Crystal record: MnRuP2 (Pmn21)

The starting structure is that of RuP (Pnma), with 1/2 of the Ru replaced by Mn in one ordered arrangement.

How was it computed?
We optimised the atoms and lattice with plane-wave PBEsol in Quantum ESPRESSO, keeping the symmetry. For comparison we relaxed it with the machine-learned potential MACE-MPA-0.

Computing times, on virtual CPUs of a shared server
Method | k-points | One run
PBEsol (Quantum ESPRESSO) | 13×7×6 | 2.7 min on 8 CPUs
MACE-MPA-0 | n/a | under 1 s on 1 CPU
One run is the wall time to compute the 8-atom cell from scratch, at fixed geometry with those k-points, plus any analysis of its bands, orbitals and charges, which differs between methods.

The density of states is a broadened average over interpolated bands, and can be 20% or more from the value at the Fermi level itself. The properties listed below are for a state with no moment on Mn. The formation energy's elemental references include antiferromagnetic fcc Mn and orthorhombic P.

Where are the atoms?
data_MnRuP2
_symmetry_space_group_name_H-M 'Pmn21'
_symmetry_Int_Tables_number 31
_cell_length_a 2.95
_cell_length_b 5.447
_cell_length_c 6.011
_cell_angle_alpha 90
_cell_angle_beta 90
_cell_angle_gamma 90
loop_
_atom_site_label
_atom_site_fract_x
_atom_site_fract_y
_atom_site_fract_z
P1 0 0.9294 0.4368
P2 0 0.4466 0.0568
Mn1 0 0.2612 0.7058
Ru1 0 0.7614 0.8005

What does the calculation predict?
Formation energy (eV/atom): PBEsol gives −0.673, MACE-MPA-0 gives −0.625
Volume per atom (Å³): PBEsol gives 12.07, MACE-MPA-0 gives 12.47
Bulk modulus (GPa): MACE-MPA-0 gives 189
Density of states at E_F (states/eV per atom): PBEsol gives 0.57

It has no band gap in PBEsol, and the states at the Fermi level are mainly Mn d and Ru d.

What is known of its stability?
At 0 K, MACE-MPA-0 finds no imaginary vibration in a supercell of 32 atoms.